Crystal record: Ta6Zn2AlIn3 (I4mm)

This crystal was built from Ti3ZnAl2 (P4/mmm) by replacing 75% of the Al by In in an ordered pattern, then replacing Ti by Ta.

Method
r2SCAN: meta-GGA DFT (our DFT code), gave the structure
HSE06: hybrid DFT (our DFT code), relaxed for itself
PBEsol: plane-wave DFT (our DFT code), relaxed for itself
PET-OMAD-S: machine-learned potential, relaxed for itself

Computing times, on virtual CPUs of a shared AMD EPYC server
Method | k-points | One run
r2SCAN (our DFT code) | 7×7×7 | 99 s on 1 CPU
PBEsol (our DFT code) | 7×7×7 | 88 s on 1 CPU
OFR2 (VASP) | 7×7×7 | not given
r2SCAN+D3(BJ)+SOC (our DFT code) | 7×7×7 | 2.8 min on 2 CPUs
HSE06 (our DFT code) | 7×7×7 | 70 s on 12 CPUs
PET-OMAD-S | n/a | under 1 s on 1 CPU
One run is the wall time to compute the 12-atom cell from scratch, at fixed geometry with those k-points, plus any analysis of its bands, orbitals and charges, which differs between methods.

HSE06 tends to make a metal's bands too wide and its moments too large, so a GGA is often nearer to measurement. The density of states is a broadened average over interpolated bands, and can be 20% or more from the value at the Fermi level itself.

Structure
Tetragonal, I4mm (No. 107), with a = 4.091 Å, c = 25.317 Å
In 2a (0, 0, 0.0869), 2a (0, 0, 0.5873), 2a (0, 0, 0.4115)
Al 2a (0, 0, 0.9118)
Ta 4b (0, 1/2, 0.4971), 4b (0, 1/2, 0.1770), 4b (0, 1/2, 0.3258)
Zn 2a (0, 0, 0.2513), 2a (0, 0, 0.7514)

Stability
At 0 K, r2SCAN finds no imaginary vibration at the zone centre. In r2SCAN it is unstable against its elements.

Properties
Property | Method and value
Formation energy (eV/atom) | r2SCAN gives 0.029, HSE06 gives 0.026, PBEsol gives 0.063, PET-OMAD-S gives 0.065
Volume per atom (Å³) | r2SCAN gives 17.66, HSE06 gives 17.72, PBEsol gives 17.35, PET-OMAD-S gives 17.28
Bulk modulus (GPa) | PBEsol gives 161, PET-OMAD-S gives 160
Density of states within 0.4 eV of E_F (states/eV per atom) | r2SCAN gives 0.37, HSE06 gives 0.31, PBEsol gives 0.43
Highest phonon at Γ (cm⁻¹) | r2SCAN gives 270, PBEsol gives 268, PET-OMAD-S gives 268

It has no band gap in r2SCAN, and the states at the Fermi level are mainly Ta d. It has none in HSE06 either.